Computed properties of Er2PdCu (P4/mmm)

This crystal was built from Y2PdAg (P4/mmm) by replacing Y by Er, then replacing Ag by Cu.

Method
Our DFT code relaxed the cell in PBEsol, with our DFT code's soft PAW datasets, plane waves to 420 eV, Gaussian smearing of 0.1 eV. That geometry also served for the hybrid HSE06 (our DFT code). A copy was also relaxed with the machine-learned potential PET-OMat-S.

Computing times, on virtual CPUs of a shared AMD EPYC server
Method | k-points | One run
PBEsol (our DFT code) | 10×10×5 | 79 s on 1 CPU
r2SCAN (VASP) | 10×10×5 | not given
HSE06 (our DFT code) | 8×8×4 | 3.5 min on 6 CPUs
HSE03 (our DFT code) | 8×8×4 | 2.3 min on 6 CPUs
PET-OMat-S | n/a | under 1 s on 1 CPU
One run is the wall time to compute the 4-atom cell from scratch, at fixed geometry with those k-points, plus any analysis of its bands, orbitals and charges, which differs between methods.

PBEsol: Without U the 4f levels lie too near the Fermi level. HSE06: An open 4f shell can settle in one of several states, which need not be the lowest. HSE06 tends to make a metal's bands too wide and its moments too large, so a GGA is often nearer to measurement. Bulk Er2PdCu was computed with parallel spins. At its relaxed geometry under PBEsol, the lower of two antiparallel starts ends within 15 meV per magnetic atom, so the true order is left open.

Structure
data_Er2PdCu
_symmetry_space_group_name_H-M 'P4/mmm'
_symmetry_Int_Tables_number 123
_cell_length_a 3.42
_cell_length_b 3.42
_cell_length_c 6.862
_cell_angle_alpha 90
_cell_angle_beta 90
_cell_angle_gamma 90
loop_
_atom_site_label
_atom_site_fract_x
_atom_site_fract_y
_atom_site_fract_z
Er1 0 0 0.2517
Pd1 0.5 0.5 0
Cu1 0.5 0.5 0.5

Stability
At 0 K, PET-OMat-S finds no imaginary vibration in a supercell of 16 atoms.

Properties
Property | PBEsol | HSE06 | PET-OMat-S
Formation energy (eV/atom) | −0.556 | n/a | −0.593
Spin moment per atom (μB) | 1.25 | 1.53 | n/a
Volume per atom (Å³) | 20.07 | n/a | 20.62
Bulk modulus (GPa) | n/a | n/a | 80

It has no band gap in PBEsol, and the states at the Fermi level are mainly Er f. It has none in HSE06 or HSE03 either. r2SCAN in the program VASP disagrees on the formation energy, giving −0.778 eV/atom. All-electron LDA in the program FLEUR has no result, as it didn't converge within the allowed steps. OFR2 in the program VASP has no result, as it failed a test of convergence.